Relaxed structures from a DFT study of interstitial Ag in InP (F-43m)

They can include metastable forms and reference structures, such as a clean host or a free molecule. Learned potentials proposed many of the starting structures, and made any amorphous part.

A periodic cell (AgIn27P27, charge +1), relaxed in r2SCAN+rVV10:
55
Lattice="-8.8286 0 8.8286 0 8.8286 8.8286 -8.8286 8.8286 0" pbc="T T T"
In -2.899 2.869 0.029
In -5.875 5.871 0.057
In -0.045 2.863 2.876
In -2.949 5.859 2.93
In -5.892 8.793 2.93
P -4.41 4.388 4.4
P -7.351 7.321 4.399
P -10.305 10.262 4.411
In -5.88 0.061 5.867
In -2.941 2.928 5.867
In -11.686 5.874 5.872
In -5.878 5.863 5.869
In -0.079 5.867 5.851
In -8.817 8.795 5.858
In -2.95 8.802 5.859
In -5.882 11.666 5.872
P -7.347 4.386 7.334
P -4.411 7.332 7.334
P -7.377 10.263 7.349
P -10.305 13.212 7.348
P -10.282 7.352 7.361
P -13.224 10.292 7.355
In -5.884 2.927 8.808
In -8.817 5.854 8.796
In -2.946 5.869 8.803
In -11.763 8.821 8.817
In -5.888 8.799 8.792
In -0.03 8.827 8.833
In -8.826 11.759 8.812
P -10.297 4.404 10.282
P -13.22 7.35 10.295
P -7.378 7.35 10.262
P -16.168 10.262 10.273
P -10.297 10.292 10.28
P -4.438 10.267 10.281
P -13.231 13.212 10.271
P -7.359 13.21 10.291
P -10.296 16.143 10.283
In -5.898 5.869 11.67
In -8.832 8.823 11.74
In -2.918 8.833 11.716
In -11.771 11.755 11.75
In -5.881 11.76 11.761
In -8.82 14.69 11.758
P -10.31 7.353 13.197
P -13.233 10.262 13.203
P -7.368 10.289 13.209
P -16.219 13.179 13.187
P -10.287 13.205 13.217
P -13.226 16.182 13.207
In -8.82 11.753 14.7
Ag -14.714 14.63 14.689
P -10.298 10.266 16.149
P -13.202 13.19 16.2
P -16.197 16.181 16.177

A periodic cell (AgIn27P27, charge -1), relaxed in r2SCAN+rVV10:
55
Lattice="-8.8286 0 8.8286 0 8.8286 8.8286 -8.8286 8.8286 0" pbc="T T T"
In -5.869 5.861 0.031
In -2.875 0.018 2.885
In -5.868 2.937 2.943
In -8.795 5.886 2.936
In -5.872 8.804 2.95
In -8.817 11.714 2.899
P -4.411 4.418 4.412
P -7.362 7.361 4.426
P -10.293 10.297 4.406
In -5.852 0.007 5.854
In -8.808 2.944 5.872
In -2.945 2.94 5.871
In -5.889 5.894 5.885
In -0.025 5.871 5.874
In -8.848 8.825 5.872
In -2.952 8.816 5.876
In -11.578 5.949 5.964
In -6.004 11.545 6
P -13.242 10.303 7.344
P -10.314 13.237 7.346
P -7.36 4.42 7.363
P -4.427 7.363 7.362
P -10.275 7.435 7.454
P -7.485 10.233 7.482
In -11.712 2.889 8.83
In -5.872 2.944 8.809
In -8.829 5.878 8.834
In -2.931 5.896 8.798
In -5.874 8.831 8.844
In -11.805 8.894 8.886
In -8.906 11.816 8.9
P -13.249 13.272 10.244
P -10.283 4.394 10.297
P -13.235 7.346 10.304
P -7.446 7.439 10.278
P -16.15 10.268 10.273
P -4.398 10.291 10.295
P -7.347 13.229 10.312
P -10.252 16.17 10.26
P -10.391 10.379 10.388
In -5.948 5.961 11.587
In -11.76 5.883 11.764
In -8.889 8.896 11.801
In -11.869 11.876 11.864
P -10.305 7.353 13.242
P -7.342 10.299 13.242
P -16.26 13.202 13.239
P -13.188 16.241 13.199
P -13.278 10.269 13.274
P -10.248 13.265 13.25
Ag -13.99 13.952 14.005
P -16.137 16.139 16.147
P -10.263 10.265 16.16
P -13.239 13.185 16.27
In -17.599 17.628 17.61

A periodic cell (AgIn64P64, charge +1), relaxed in r2SCAN+rVV10:
129
Lattice="-11.7714 0 11.7714 0 11.7714 11.7714 -11.7714 11.7714 0" pbc="T T T"
In -0.044 0.043 0.04
In -2.942 2.938 0.002
In -5.835 5.833 0.05
In -8.824 8.833 0.091
In -2.945 0.002 2.94
In -5.882 2.939 2.943
In -0.007 2.938 2.939
In -2.945 5.877 2.94
In -8.825 5.885 2.953
In -11.775 8.833 2.953
In -5.882 8.827 2.954
In -8.832 11.777 2.955
P -4.417 4.412 4.414
P -7.357 7.358 4.416
P -10.3 10.3 4.416
P -13.245 13.239 4.413
In -5.844 0.044 5.841
In -0.056 5.832 5.83
In -2.947 2.939 5.879
In -8.827 2.958 5.88
In -11.771 5.89 5.886
In -5.887 5.887 5.884
In -14.705 8.833 5.882
In -8.829 8.83 5.888
In -2.957 8.827 5.879
In -11.774 11.771 5.885
In -5.889 11.772 5.886
In -8.834 14.703 5.88
P -7.358 4.418 7.356
P -10.301 7.358 7.357
P -4.418 7.358 7.355
P -13.242 10.299 7.358
P -7.358 10.301 7.356
P -16.182 13.247 7.366
P -10.302 13.24 7.356
P -13.255 16.175 7.363
In -8.828 0.093 8.828
In -11.776 2.958 8.829
In -5.882 2.958 8.825
In -14.705 5.884 8.832
In -8.829 5.891 8.828
In -2.955 5.885 8.823
In -17.565 8.833 8.833
In -11.769 8.83 8.828
In -5.89 8.83 8.826
In -0.094 8.832 8.82
In -14.703 11.777 8.826
In -8.831 11.77 8.826
In -2.957 11.777 8.827
In -11.778 14.704 8.823
In -5.885 14.704 8.829
In -8.831 17.563 8.827
P -10.3 4.417 10.299
P -13.242 7.358 10.3
P -7.358 7.358 10.299
P -16.167 10.319 10.32
P -10.302 10.301 10.299
P -4.418 10.301 10.297
P -13.244 13.245 10.303
P -7.36 13.241 10.297
P -19.113 13.263 10.316
P -16.186 16.189 10.301
P -10.319 16.169 10.315
P -13.26 19.116 10.311
In -8.832 2.958 11.775
In -11.773 5.886 11.77
In -5.888 5.891 11.768
In -14.703 8.827 11.775
In -8.831 8.83 11.767
In -2.956 8.834 11.772
In -17.65 11.785 11.779
In -11.772 11.772 11.768
In -5.889 11.772 11.768
In -14.715 14.72 11.77
In -8.828 14.704 11.773
In -11.778 17.657 11.777
P -13.243 4.411 13.24
P -10.302 7.357 13.239
P -13.245 10.306 13.242
P -7.36 10.3 13.239
P -22.063 13.246 13.246
P -10.305 13.245 13.24
P -4.416 13.239 13.24
P -16.182 13.252 13.247
P -19.127 16.189 13.242
P -13.247 16.188 13.245
P -16.188 19.128 13.241
P -13.249 22.062 13.247
P -16.179 7.364 13.25
P -19.11 10.319 13.262
P -7.366 16.175 13.251
P -10.313 19.116 13.258
In -8.834 5.884 14.701
In -11.778 8.827 14.699
In -5.885 8.833 14.701
In -14.715 11.776 14.713
In -8.829 11.778 14.699
In -17.659 14.72 14.714
In -11.771 14.72 14.712
In -14.716 17.664 14.713
P -13.254 7.364 16.174
P -16.187 10.305 16.184
P -10.322 10.319 16.164
P -19.125 13.245 16.185
P -7.368 13.247 16.179
P -13.248 13.252 16.18
P -22.066 16.175 16.174
P -16.184 16.188 16.182
P -10.303 16.189 16.184
P -19.118 19.115 16.168
P -13.243 19.128 16.186
P -16.181 22.062 16.179
In -8.836 8.833 17.562
In -11.78 11.786 17.647
In -17.653 17.657 17.65
In -14.717 14.72 17.657
P -13.263 10.319 19.106
P -16.188 13.245 19.123
P -10.316 13.263 19.111
P -19.114 16.169 19.11
P -13.244 16.188 19.125
P -22.115 19.091 19.085
P -16.171 19.115 19.115
P -19.102 22.102 19.1
Ag -20.602 20.553 20.595
P -13.248 13.246 22.059
P -16.178 16.174 22.062
P -19.089 19.092 22.111
P -22.098 22.102 22.096

A periodic cell (AgIn27P27, charge +1), relaxed in HSE06:
55
Lattice="-8.8286 0 8.8286 0 8.8286 8.8286 -8.8286 8.8286 0" pbc="T T T"
In -5.877 5.868 0.065
In -0.044 2.869 2.877
In -2.946 5.86 2.928
In -5.888 8.798 2.931
P -4.409 4.389 4.396
P -7.352 7.327 4.399
P -10.301 10.265 4.407
In -5.882 0.066 5.865
In -2.944 2.927 5.864
In -11.683 5.867 5.87
In -5.883 5.859 5.866
In -0.085 5.867 5.856
In -8.819 8.799 5.862
In -2.949 8.8 5.866
In -5.885 11.661 5.864
P -7.354 4.389 7.339
P -4.415 7.328 7.333
P -10.309 13.208 7.348
P -10.283 7.347 7.355
P -13.224 10.289 7.353
P -7.368 10.263 7.35
In -5.886 2.926 8.804
In -8.822 5.858 8.801
In -2.948 5.868 8.801
In -11.761 8.818 8.816
In -5.882 8.799 8.798
In -0.032 8.834 8.839
In -8.828 11.754 8.81
In -2.899 11.699 8.851
P -10.298 4.397 10.279
P -13.221 7.349 10.295
P -7.373 7.349 10.264
P -16.17 10.265 10.277
P -10.298 10.288 10.282
P -4.428 10.269 10.282
P -13.231 13.207 10.267
P -7.364 13.207 10.293
P -10.297 16.144 10.281
In -5.892 5.867 11.663
In -8.832 8.819 11.742
In -2.911 8.835 11.715
In -11.77 11.755 11.75
In -5.881 11.757 11.758
In -8.821 14.694 11.758
P -10.312 7.351 13.204
P -13.227 10.262 13.209
P -7.37 10.29 13.209
P -16.224 13.183 13.182
P -10.285 13.206 13.214
P -13.22 16.187 13.202
In -8.821 11.756 14.698
Ag -14.714 14.636 14.69
P -10.295 10.268 16.151
P -13.204 13.183 16.203
P -16.203 16.187 16.186

A periodic cell (AgIn27P27, net moment 1 μB), relaxed in HSE06:
55
Lattice="-8.8286 0 8.8286 0 8.8286 8.8286 -8.8286 8.8286 0" pbc="T T T"
In -2.889 2.892 0.029
In -8.855 8.833 0.038
In -5.878 5.874 0.053
In -5.87 2.926 2.944
In -0.022 2.889 2.896
In -11.7 8.841 2.89
P -4.407 4.406 4.409
P -7.351 7.349 4.403
P -10.292 10.297 4.408
In -11.693 5.873 5.869
In -5.878 5.887 5.875
In -0.044 5.874 5.879
In -8.823 8.828 5.866
In -5.878 11.691 5.875
In -11.77 11.76 5.875
P -7.343 4.404 7.343
P -4.403 7.349 7.349
P -13.234 10.278 7.342
P -10.275 7.354 7.355
P -7.358 10.275 7.364
P -10.306 13.218 7.357
In -8.811 5.877 8.814
In -11.763 8.822 8.815
In -5.863 8.826 8.825
In -14.706 11.756 8.806
In -8.823 11.766 8.825
In -11.76 14.715 8.822
P -10.287 4.42 10.293
P -13.224 7.356 10.303
P -7.35 7.353 10.28
P -16.171 10.292 10.282
P -10.288 10.281 10.291
P -4.401 10.291 10.299
P -13.225 13.214 10.273
P -7.352 13.214 10.31
P -10.287 16.167 10.288
In -5.869 5.875 11.705
In -11.765 5.879 11.769
In -14.716 8.826 11.757
In -8.813 8.821 11.764
In -11.758 11.764 11.755
In -8.822 14.713 11.758
P -10.298 7.356 13.229
P -13.219 10.274 13.221
P -7.339 10.276 13.238
P -16.217 13.188 13.189
P -10.268 13.21 13.225
P -13.171 16.196 13.175
In -11.757 8.825 14.716
In -8.806 11.751 14.707
Ag -14.695 14.688 14.698
In -14.695 17.636 14.699
P -10.279 10.288 16.176
P -13.188 13.188 16.219
P -16.221 16.194 16.225

A periodic cell (AgIn27P27, charge -1), relaxed in HSE06:
55
Lattice="-8.8286 0 8.8286 0 8.8286 8.8286 -8.8286 8.8286 0" pbc="T T T"
In -2.899 0.015 2.905
In -5.879 2.945 2.948
In -8.734 5.91 2.908
In -5.885 8.768 2.944
P -4.424 4.426 4.428
P -7.374 7.375 4.445
P -10.289 10.302 4.408
In -8.783 2.943 5.867
In -2.948 2.944 5.882
In -11.548 5.941 5.889
In -5.902 5.902 5.906
In -8.871 8.823 5.905
In -2.95 8.782 5.878
In -6.018 11.483 6.005
P -13.237 10.276 7.337
P -10.275 13.237 7.323
P -7.377 4.424 7.377
P -4.439 7.381 7.376
P -10.304 7.427 7.472
P -7.514 10.23 7.53
In -2.897 5.914 8.729
In -5.877 2.93 8.769
In -8.838 5.881 8.858
In -5.895 8.817 8.883
In -11.772 8.942 8.941
In -8.964 11.793 8.966
P -13.212 13.27 10.088
P -10.303 4.387 10.306
P -13.239 7.341 10.287
P -7.441 7.411 10.332
P -16.151 10.279 10.284
P -4.398 10.303 10.294
P -7.323 13.239 10.281
P -10.259 16.18 10.265
P -10.497 10.485 10.508
In -5.852 5.902 11.555
In -11.771 5.89 11.774
In -8.93 8.933 11.772
In -17.632 11.747 11.752
In -12.135 12.149 12.122
P -10.288 7.344 13.243
P -7.338 10.284 13.24
P -10.12 13.292 13.225
P -13.19 16.23 13.204
P -13.31 10.158 13.295
P -16.216 13.198 13.255
Ag -13.743 13.631 13.769
In -17.641 14.693 14.684
In -14.671 17.647 14.667
P -10.283 10.283 16.146
P -13.253 13.207 16.22
P -16.154 16.17 16.151
In -8.795 8.829 17.619
In -11.748 11.75 17.628
In -14.69 14.699 17.64

A periodic cell (AgIn27P27, charge +1), relaxed in DD-RSH-CAM:
55
Lattice="-8.8286 0 8.8286 0 8.8286 8.8286 -8.8286 8.8286 0" pbc="T T T"
In -5.877 5.868 0.066
In -0.045 2.867 2.876
In -2.946 5.859 2.928
In -5.888 8.797 2.931
P -4.409 4.389 4.396
P -7.352 7.326 4.399
P -10.302 10.265 4.408
In -5.882 0.066 5.865
In -2.943 2.927 5.864
In -11.682 5.868 5.871
In -5.882 5.859 5.866
In -0.086 5.867 5.856
In -8.819 8.799 5.862
In -2.95 8.8 5.866
In -5.884 11.66 5.864
P -7.353 4.389 7.338
P -4.415 7.328 7.333
P -10.309 13.209 7.348
P -10.282 7.348 7.356
P -13.223 10.29 7.354
P -7.369 10.263 7.351
In -5.886 2.926 8.805
In -8.821 5.857 8.801
In -2.948 5.868 8.801
In -11.761 8.818 8.816
In -5.882 8.799 8.797
In -0.034 8.835 8.84
In -8.828 11.754 8.81
In -2.897 11.698 8.853
P -10.298 4.399 10.279
P -13.22 7.35 10.296
P -7.374 7.35 10.263
P -16.169 10.265 10.277
P -10.298 10.289 10.282
P -4.429 10.269 10.282
P -13.231 13.208 10.267
P -7.364 13.207 10.293
P -10.297 16.143 10.281
In -5.893 5.867 11.662
In -8.833 8.819 11.742
In -2.91 8.836 11.714
In -11.77 11.755 11.75
In -5.881 11.757 11.759
In -8.821 14.693 11.758
P -10.312 7.352 13.202
P -13.227 10.261 13.208
P -7.37 10.29 13.208
P -16.226 13.18 13.18
P -10.285 13.206 13.214
P -13.217 16.189 13.199
In -8.821 11.756 14.698
Ag -14.714 14.637 14.69
P -10.295 10.268 16.15
P -13.201 13.18 16.206
P -16.206 16.189 16.188

A periodic cell (AgIn27P27, net moment 1 μB), relaxed in DD-RSH-CAM:
55
Lattice="-8.8286 0 8.8286 0 8.8286 8.8286 -8.8286 8.8286 0" pbc="T T T"
In -2.886 2.89 0.032
In -8.856 8.835 0.039
In -5.877 5.874 0.056
In -5.87 2.927 2.945
In -0.024 2.887 2.894
In -2.937 5.879 2.941
In -11.699 8.843 2.89
P -4.407 4.407 4.409
P -7.35 7.349 4.403
P -10.293 10.298 4.41
In -2.943 2.932 5.875
In -11.69 5.872 5.87
In -5.879 5.887 5.875
In -0.047 5.873 5.879
In -8.823 8.828 5.866
In -5.878 11.687 5.875
P -7.343 4.404 7.343
P -4.404 7.349 7.349
P -13.234 10.279 7.342
P -10.275 7.355 7.356
P -7.36 10.274 7.365
P -10.307 13.218 7.357
In -5.877 2.928 8.805
In -8.81 5.877 8.814
In -2.933 5.886 8.821
In -11.763 8.823 8.815
In -5.863 8.826 8.825
In -8.824 11.767 8.825
P -10.287 4.423 10.293
P -13.223 7.357 10.304
P -7.351 7.354 10.279
P -16.169 10.292 10.281
P -10.288 10.281 10.291
P -4.402 10.291 10.3
P -13.225 13.214 10.271
P -7.352 13.213 10.311
P -10.287 16.166 10.288
In -5.869 5.874 11.702
In -14.716 8.826 11.758
In -8.813 8.822 11.764
In -11.757 11.764 11.754
In -8.821 14.713 11.759
P -10.298 7.357 13.228
P -13.218 10.273 13.219
P -7.339 10.277 13.238
P -16.219 13.185 13.187
P -10.267 13.209 13.224
P -13.168 16.197 13.173
In -11.757 8.825 14.716
In -8.804 11.752 14.707
Ag -14.695 14.687 14.698
In -14.695 17.639 14.699
P -10.279 10.288 16.175
P -13.186 13.184 16.221
P -16.223 16.196 16.227

A periodic cell (AgIn27P27, charge -1), relaxed in DD-RSH-CAM:
55
Lattice="-8.8286 0 8.8286 0 8.8286 8.8286 -8.8286 8.8286 0" pbc="T T T"
In -2.905 0.01 2.913
In -5.878 2.942 2.948
In -8.741 5.912 2.919
In -5.876 8.778 2.952
P -4.42 4.423 4.424
P -10.294 10.299 4.408
P -7.369 7.379 4.45
In -2.95 2.941 5.883
In -8.795 2.95 5.87
In -5.898 5.896 5.903
In -11.57 5.956 5.924
In -8.869 8.826 5.898
In -2.96 8.791 5.868
In -6.033 11.508 6.02
P -13.244 10.284 7.342
P -10.282 13.239 7.324
P -7.379 4.427 7.377
P -4.444 7.385 7.372
P -10.297 7.435 7.479
P -7.517 10.227 7.532
In -2.906 5.918 8.738
In -5.88 2.937 8.782
In -8.84 5.873 8.858
In -5.889 8.819 8.881
In -11.785 8.936 8.931
In -8.95 11.807 8.953
P -13.225 13.282 10.115
P -10.302 4.383 10.305
P -13.237 7.341 10.289
P -7.448 7.418 10.325
P -16.151 10.275 10.286
P -4.397 10.3 10.297
P -7.324 13.242 10.287
P -10.262 16.179 10.269
P -10.468 10.463 10.48
In -5.885 5.919 11.578
In -11.77 5.887 11.771
In -8.919 8.926 11.786
In -17.637 11.74 11.754
In -12.035 12.066 12.021
P -10.291 7.346 13.241
P -7.343 10.291 13.246
P -10.15 13.302 13.237
P -13.198 16.219 13.211
P -13.305 10.204 13.289
P -16.217 13.196 13.251
Ag -13.698 13.594 13.729
In -17.642 14.698 14.686
In -14.676 17.65 14.672
P -10.284 10.277 16.145
P -13.249 13.202 16.22
P -16.156 16.17 16.151
In -8.796 8.827 17.622
In -11.747 11.742 17.632
In -14.692 14.703 17.639
